Relaxed structures: Fe6Co4PtNi

In Fe6Co4PtNi, one Co atom in 12 (next to 5 Co, 8 Fe and 1 Ni) was replaced by Al or Ir. All runs used one cell of 36 atoms, in which the atoms and the lattice relaxed.

Fe6Co4PtNi (Amm2), spin-polarized, relaxed in PBEsol:
{"group": "Amm2", "cell": {"a": 2.69, "b": 6.317, "c": 16.099}, "sites": [["Co", "2b", 0.5, 0, 0.0066], ["Co", "2b", 0.5, 0, 0.4975], ["Co", "2b", 0.5, 0, 0.6623], ["Co", "2b", 0.5, 0, 0.8346], ["Fe", "4d", 0, 0.2281, 0.7459], ["Fe", "4d", 0, 0.2328, 0.921], ["Fe", "4d", 0, 0.2448, 0.5835], ["Ni", "2b", 0.5, 0, 0.1669], ["Pt", "2b", 0.5, 0, 0.3313]]}

Al substituting for Co (next to 5 Co, 8 Fe and 1 Ni) in Fe6Co4PtNi (Amm2), 1 in 12, spin-polarized, relaxed in PBEsol:
{"group": "Amm2", "cell": {"a": 7.922, "b": 6.583, "c": 15.77}, "sites": [["Al", "2a", 0, 0, 0.9926], ["Co", "2a", 0, 0, 0.1637], ["Co", "2a", 0, 0, 0.3361], ["Co", "2a", 0, 0, 0.5024], ["Co", "4c", 0.3307, 0, 0.9936], ["Co", "4c", 0.3333, 0, 0.1653], ["Co", "4c", 0.3351, 0, 0.3369], ["Co", "4c", 0.3363, 0, 0.5023], ["Fe", "4e", 0.5, 0.2293, 0.2535], ["Fe", "4e", 0.5, 0.2317, 0.0795], ["Fe", "4e", 0.5, 0.2483, 0.4166], ["Fe", "8f", 0.1664, 0.2286, 0.2532], ["Fe", "8f", 0.1698, 0.2389, 0.0804], ["Fe", "8f", 0.1699, 0.2365, 0.4162], ["Ni", "2a", 0, 0, 0.8346], ["Ni", "4c", 0.3306, 0, 0.8342], ["Pt", "2a", 0, 0, 0.6697], ["Pt", "4c", 0.3337, 0, 0.669]]}

Ir substituting for Co (next to 5 Co, 8 Fe and 1 Ni) in Fe6Co4PtNi (Amm2), 1 in 12, spin-polarized, relaxed in PBEsol:
{"group": "Amm2", "cell": {"a": 8.073, "b": 6.399, "c": 16.082}, "sites": [["Co", "2a", 0, 0, 0.1646], ["Co", "2a", 0, 0, 0.336], ["Co", "2a", 0, 0, 0.5028], ["Co", "4c", 0.3334, 0, 0.9934], ["Co", "4c", 0.3336, 0, 0.1653], ["Co", "4c", 0.3354, 0, 0.3364], ["Co", "4c", 0.3355, 0, 0.5028], ["Fe", "4e", 0.5, 0.2277, 0.254], ["Fe", "4e", 0.5, 0.2319, 0.0795], ["Fe", "4e", 0.5, 0.2458, 0.4165], ["Fe", "8f", 0.167, 0.228, 0.2536], ["Fe", "8f", 0.1706, 0.2361, 0.4148], ["Fe", "8f", 0.171, 0.2395, 0.0811], ["Ir", "2a", 0, 0, 0.9928], ["Ni", "2a", 0, 0, 0.833], ["Ni", "4c", 0.3337, 0, 0.8334], ["Pt", "2a", 0, 0, 0.6701], ["Pt", "4c", 0.3347, 0, 0.6701]]}
